OsRu2Pd4 (C2/m)

This crystal was derived from Fe3Pd4 (C2/m) by replacing Fe by Os, then replacing 66.7% of the Os by Ru in an ordered pattern.

How was it computed?
The geometry is from r2SCAN (500 eV cutoff) under symmetry constraints. Values from the hybrid HSE06 and PBEsol follow a separate relaxation.

Computing times, on virtual CPUs of a shared AMD EPYC server
Method | k-points | One run
r2SCAN | 10×10×6 | 2 min on 1 CPU
PBEsol | 10×10×6 | 77 s on 1 CPU
r2SCAN+SOC | 10×10×6 | 2.5 min on 8 CPUs
HSE06 | 8×8×5 | 68 s on 6 CPUs
One run is the wall time to compute the 7-atom cell from scratch, at fixed geometry with those k-points, plus any analysis of its bands, orbitals and charges, which differs between methods.

HSE06 tends to make a metal's bands too wide and its moments too large, so a GGA is often nearer to measurement. The density of states is a broadened average over interpolated bands, and can be 20% or more from the value at the Fermi level itself.

Where are the atoms?
The crystal is monoclinic (C2/m). Its primitive cell in extended XYZ format, in Å:
7
Lattice="4.3106 -1.9066 -0.0628 4.3106 1.9066 -0.0628 -0.7936 0 6.1079" pbc="T T T"
Os 0 0 0
Ru 1.779 0 5.304
Ru 6.048 0 0.679
Pd 0.918 0 2.591
Pd 6.91 0 3.391
Pd 3.511 0 1.651
Pd 4.316 0 4.332

What does the calculation predict?
Property | Method and value
Formation energy (eV/atom) | r2SCAN gives 0.164, HSE06 gives 0.178, PBEsol gives 0.139
Volume per atom (Å³) | r2SCAN gives 14.32, HSE06 gives 14.14, PBEsol gives 14.05
Bulk modulus (GPa) | PBEsol gives 266
Density of states within 0.4 eV of E_F (states/eV per atom) | r2SCAN gives 1.09, HSE06 gives 0.80, PBEsol gives 1.12
Shear modulus (GPa) | PBEsol gives 131
Debye temperature from elasticity (K) | PBEsol gives 424

It has no band gap in r2SCAN, and the states at the Fermi level are mainly Ru d and Pd d. It has none in HSE06 either. The machine-learned potential PET-MAD-S 1.6 disagrees on the shear modulus, giving 96 GPa.

What is known of its stability?
At 0 K, PBEsol finds no imaginary vibration at the zone centre. In r2SCAN it is unstable against its elements.